Monoclinic TaMo5N6 from first principles

TaMo5N6 was built from TaW5N6 (Cm; itself made from WN by substitution) by replacing W by Mo.

The DFT code relaxed the cell in PBE, with the DFT code's soft PAW datasets, plane waves to 420 eV, Gaussian smearing of 0.1 eV. A copy was also relaxed with the machine-learned potential PET-OMat-S.

Computing times, on virtual CPUs of a shared Intel Xeon (Granite Rapids) server
Method | k-points | One run
PBE | 12×12×3 | 71 s on 4 CPUs
r2SCAN | 12×12×3 | 1.9 min on 2 CPUs
PET-OMat-S | n/a | under 1 s on 1 CPU
One run is the wall time to compute the 12-atom cell from scratch, at fixed geometry with those k-points, plus any analysis of its bands, orbitals and charges, which differs between methods.

The density of states is a broadened average over interpolated bands, and can be 20% or more from the value at the Fermi level itself.

The crystal is monoclinic (Cm). Its primitive cell in extended XYZ format, in Å:
12
Lattice="3.7891 -1.4451 -0.0405 3.7891 1.4451 -0.0405 -2.1619 0 11.3247" pbc="T T T"
N 3.232 0 0.595
N 5.416 0 2.449
N 0.033 0 4.4
N 2.179 0 6.258
N 4.312 0 8.089
N -1.092 0 10.08
Ta 0.012 0 6.586
Mo 4.316 0 10.341
Mo 1.08 0 0.935
Mo 3.248 0 2.777
Mo 5.432 0 4.604
Mo 2.164 0 8.487

At 0 K, PET-OMat-S finds no imaginary vibration in a supercell of 48 atoms.

Method | Formation energy (eV/atom) | Volume per atom (Å³) | Bulk modulus (GPa) | Density of states within 0.4 eV of E_F (states/eV per atom)
PBE | −0.441 | 10.31 | n/a | 0.51
PET-OMat-S | −0.541 | 10.30 | 351 | n/a

It has no band gap in PBE, and the states at the Fermi level are mainly Mo d.